Crystal record: La5YSc2O12 (P1)

La5YSc2O12 was derived from Y3ScO6 (R-3) by replacing 83.3% of the Y by La in an ordered pattern.

Method
We optimised the atoms and lattice with plane-wave HSE06. For comparison we relaxed it with r2SCAN and the machine-learned potential MACE-MPA-0.

Computing times, on virtual CPUs of a shared AMD EPYC server
Method | k-points | One run
HSE06 | 3×3×3 | 2.4 min on 2 CPUs
r2SCAN | 3×3×3 | 1.9 min on 1 CPU
DD-RSH-CAM | 2×2×2 | 86 s on 1 CPU
MACE-MPA-0 | n/a | under 1 s on 1 CPU
One run is the wall time to compute the 20-atom cell from scratch, at fixed geometry with those k-points, plus any analysis of its bands, orbitals and charges, which differs between methods. One run of DD-RSH-CAM leaves out the run for its permittivity. Semilocal runs correct the energies, forces and stresses of HSE06 for a coarse k-mesh, and a single run's time leaves them out.

The HSE06 k-mesh is coarse, which can put its gap about 0.05 eV off.

Structure
The crystal is triclinic (P1). Its primitive cell in extended XYZ format, in Å:
20
Lattice="4.9538 2.8543 3.7965 -4.9197 2.8512 3.755 0.0143 -5.7151 3.7829" pbc="T T T"
O 4.426 -1.274 6.226
O -4.22 1.22 4.958
O -1.007 4.394 6.262
O 1.05 -4.406 5.106
O -3.25 -3.005 6.176
O 3.317 3.089 5.077
O -0.669 1.74 4.629
O 0.716 -1.752 6.755
O -1.188 -1.446 4.599
O 1.165 1.458 6.835
O 1.862 -0.261 4.638
O -1.934 0.19 6.697
Sc -4.872 -2.832 7.512
Sc 0.006 -0.01 5.698
La -0.912 -3.403 6.118
La 0.942 3.417 5.276
La 3.473 0.911 6.115
La -2.502 2.471 6.098
La 2.538 -2.528 5.246
Y -3.386 -0.93 5.195

Properties
Property | HSE06 | r2SCAN | MACE-MPA-0
Band gap (eV) | 5.67 | 4.57 | n/a
Formation energy (eV/atom) | −3.602 | −3.740 | −3.640
Volume per atom (Å³) | 15.98 | 16.09 | 16.28
Bulk modulus (GPa) | n/a | n/a | 119
Harmonic-mean electron mass (m_e) | n/a | 0.708 | n/a

In HSE06 the gap is nearly direct.

Stability
At 0 K, HSE06 finds no imaginary vibration at the zone centre. Its HSE06 energy of mixing from Y3ScO6 and La3ScO6 in the R-3 structure is +8 meV/atom.